Relaxed structures: In3Ga2AlN6

In In3Ga2AlN6, every N atom was replaced by P, As or Sb. Each began in the structure of In3Ga2AlN6, and the atoms and the lattice relaxed within its symmetry.

In3Ga2AlN6 (P3m1), relaxed in r2SCAN (our DFT code):
{"group": "P3m1", "cell": {"a": 3.344, "c": 16.453}, "sites": [["Al", "1b", "1/3", "2/3", 0.3206], ["Ga", "1b", "1/3", "2/3", 0.0156], ["Ga", "1c", "2/3", "1/3", 0.1699], ["In", "1b", "1/3", "2/3", 0.6656], ["In", "1c", "2/3", "1/3", 0.4844], ["In", "1c", "2/3", "1/3", 0.8472], ["N", "1b", "1/3", "2/3", 0.1338], ["N", "1b", "1/3", "2/3", 0.4339], ["N", "1b", "1/3", "2/3", 0.7963], ["N", "1c", "2/3", "1/3", 0.2882], ["N", "1c", "2/3", "1/3", 0.6149], ["N", "1c", "2/3", "1/3", 0.9797]]}

In3Ga2AlN6 (P3m1), relaxed in PBEsol (our DFT code):
{"group": "P3m1", "cell": {"a": 3.34, "c": 16.43}, "sites": [["Al", "1b", "1/3", "2/3", 0.3205], ["Ga", "1b", "1/3", "2/3", 0.0152], ["Ga", "1c", "2/3", "1/3", 0.1698], ["In", "1b", "1/3", "2/3", 0.6658], ["In", "1c", "2/3", "1/3", 0.4848], ["In", "1c", "2/3", "1/3", 0.8471], ["N", "1b", "1/3", "2/3", 0.1337], ["N", "1b", "1/3", "2/3", 0.4343], ["N", "1b", "1/3", "2/3", 0.7962], ["N", "1c", "2/3", "1/3", 0.2882], ["N", "1c", "2/3", "1/3", 0.6151], ["N", "1c", "2/3", "1/3", 0.9794]]}

In3Ga2AlN6 (P3m1), relaxed in LDA (CP2K):
{"group": "P3m1", "cell": {"a": 3.321, "c": 16.375}, "sites": [["Al", "1b", "1/3", "2/3", 0.3207], ["Ga", "1b", "1/3", "2/3", 0.0152], ["Ga", "1c", "2/3", "1/3", 0.1699], ["In", "1b", "1/3", "2/3", 0.6659], ["In", "1c", "2/3", "1/3", 0.4847], ["In", "1c", "2/3", "1/3", 0.8473], ["N", "1b", "1/3", "2/3", 0.1337], ["N", "1b", "1/3", "2/3", 0.4338], ["N", "1b", "1/3", "2/3", 0.7961], ["N", "1c", "2/3", "1/3", 0.2883], ["N", "1c", "2/3", "1/3", 0.6148], ["N", "1c", "2/3", "1/3", 0.9794]]}

In3Ga2AlP6 (P3m1), relaxed in r2SCAN (our DFT code):
{"group": "P3m1", "cell": {"a": 4.005, "c": 19.879}, "sites": [["Al", "1b", "1/3", "2/3", 0.324], ["Ga", "1b", "1/3", "2/3", 0.0098], ["Ga", "1c", "2/3", "1/3", 0.1674], ["In", "1b", "1/3", "2/3", 0.6674], ["In", "1c", "2/3", "1/3", 0.4915], ["In", "1c", "2/3", "1/3", 0.8436], ["P", "1b", "1/3", "2/3", 0.1295], ["P", "1b", "1/3", "2/3", 0.443], ["P", "1b", "1/3", "2/3", 0.7953], ["P", "1c", "2/3", "1/3", 0.2871], ["P", "1c", "2/3", "1/3", 0.6193], ["P", "1c", "2/3", "1/3", 0.9723]]}

In3Ga2AlP6 (P3m1), relaxed in PBEsol (our DFT code):
{"group": "P3m1", "cell": {"a": 3.991, "c": 19.793}, "sites": [["Al", "1b", "1/3", "2/3", 0.3238], ["Ga", "1b", "1/3", "2/3", 0.0095], ["Ga", "1c", "2/3", "1/3", 0.1671], ["In", "1b", "1/3", "2/3", 0.6675], ["In", "1c", "2/3", "1/3", 0.4916], ["In", "1c", "2/3", "1/3", 0.8436], ["P", "1b", "1/3", "2/3", 0.1295], ["P", "1b", "1/3", "2/3", 0.4432], ["P", "1b", "1/3", "2/3", 0.7954], ["P", "1c", "2/3", "1/3", 0.2871], ["P", "1c", "2/3", "1/3", 0.6194], ["P", "1c", "2/3", "1/3", 0.9723]]}

In3Ga2AlAs6 (P3m1), relaxed in r2SCAN (our DFT code):
{"group": "P3m1", "cell": {"a": 4.15, "c": 20.597}, "sites": [["Al", "1b", "1/3", "2/3", 0.3245], ["As", "1b", "1/3", "2/3", 0.1293], ["As", "1b", "1/3", "2/3", 0.4438], ["As", "1b", "1/3", "2/3", 0.795], ["As", "1c", "2/3", "1/3", 0.2876], ["As", "1c", "2/3", "1/3", 0.6195], ["As", "1c", "2/3", "1/3", 0.9715], ["Ga", "1b", "1/3", "2/3", 0.0092], ["Ga", "1c", "2/3", "1/3", 0.1675], ["In", "1b", "1/3", "2/3", 0.6673], ["In", "1c", "2/3", "1/3", 0.4919], ["In", "1c", "2/3", "1/3", 0.8429]]}

In3Ga2AlAs6 (P3m1), relaxed in PBEsol (our DFT code):
{"group": "P3m1", "cell": {"a": 4.141, "c": 20.539}, "sites": [["Al", "1b", "1/3", "2/3", 0.3243], ["As", "1b", "1/3", "2/3", 0.1293], ["As", "1b", "1/3", "2/3", 0.444], ["As", "1b", "1/3", "2/3", 0.7951], ["As", "1c", "2/3", "1/3", 0.2876], ["As", "1c", "2/3", "1/3", 0.6196], ["As", "1c", "2/3", "1/3", 0.9715], ["Ga", "1b", "1/3", "2/3", 0.009], ["Ga", "1c", "2/3", "1/3", 0.1672], ["In", "1b", "1/3", "2/3", 0.6674], ["In", "1c", "2/3", "1/3", 0.492], ["In", "1c", "2/3", "1/3", 0.843]]}

In3Ga2AlSb6 (P3m1), relaxed in r2SCAN (our DFT code):
{"group": "P3m1", "cell": {"a": 4.476, "c": 22.197}, "sites": [["Al", "1b", "1/3", "2/3", 0.3252], ["Ga", "1b", "1/3", "2/3", 0.008], ["Ga", "1c", "2/3", "1/3", 0.1664], ["In", "1b", "1/3", "2/3", 0.6676], ["In", "1c", "2/3", "1/3", 0.4933], ["In", "1c", "2/3", "1/3", 0.8422], ["Sb", "1b", "1/3", "2/3", 0.1286], ["Sb", "1b", "1/3", "2/3", 0.4459], ["Sb", "1b", "1/3", "2/3", 0.7949], ["Sb", "1c", "2/3", "1/3", 0.2872], ["Sb", "1c", "2/3", "1/3", 0.6206], ["Sb", "1c", "2/3", "1/3", 0.9701]]}

In3Ga2AlSb6 (P3m1), relaxed in PBEsol (our DFT code):
{"group": "P3m1", "cell": {"a": 4.457, "c": 22.088}, "sites": [["Al", "1b", "1/3", "2/3", 0.3246], ["Ga", "1b", "1/3", "2/3", 0.0078], ["Ga", "1c", "2/3", "1/3", 0.1659], ["In", "1b", "1/3", "2/3", 0.668], ["In", "1c", "2/3", "1/3", 0.4933], ["In", "1c", "2/3", "1/3", 0.8429], ["Sb", "1b", "1/3", "2/3", 0.1287], ["Sb", "1b", "1/3", "2/3", 0.4458], ["Sb", "1b", "1/3", "2/3", 0.7951], ["Sb", "1c", "2/3", "1/3", 0.2869], ["Sb", "1c", "2/3", "1/3", 0.6206], ["Sb", "1c", "2/3", "1/3", 0.9705]]}

In3Ga2AlSb6 (P3m1), relaxed in LDA (CP2K):
{"group": "P3m1", "cell": {"a": 4.417, "c": 21.909}, "sites": [["Al", "1b", "1/3", "2/3", 0.3248], ["Ga", "1b", "1/3", "2/3", 0.0077], ["Ga", "1c", "2/3", "1/3", 0.1659], ["In", "1b", "1/3", "2/3", 0.668], ["In", "1c", "2/3", "1/3", 0.4934], ["In", "1c", "2/3", "1/3", 0.8428], ["Sb", "1b", "1/3", "2/3", 0.1285], ["Sb", "1b", "1/3", "2/3", 0.4458], ["Sb", "1b", "1/3", "2/3", 0.7951], ["Sb", "1c", "2/3", "1/3", 0.287], ["Sb", "1c", "2/3", "1/3", 0.6206], ["Sb", "1c", "2/3", "1/3", 0.9704]]}
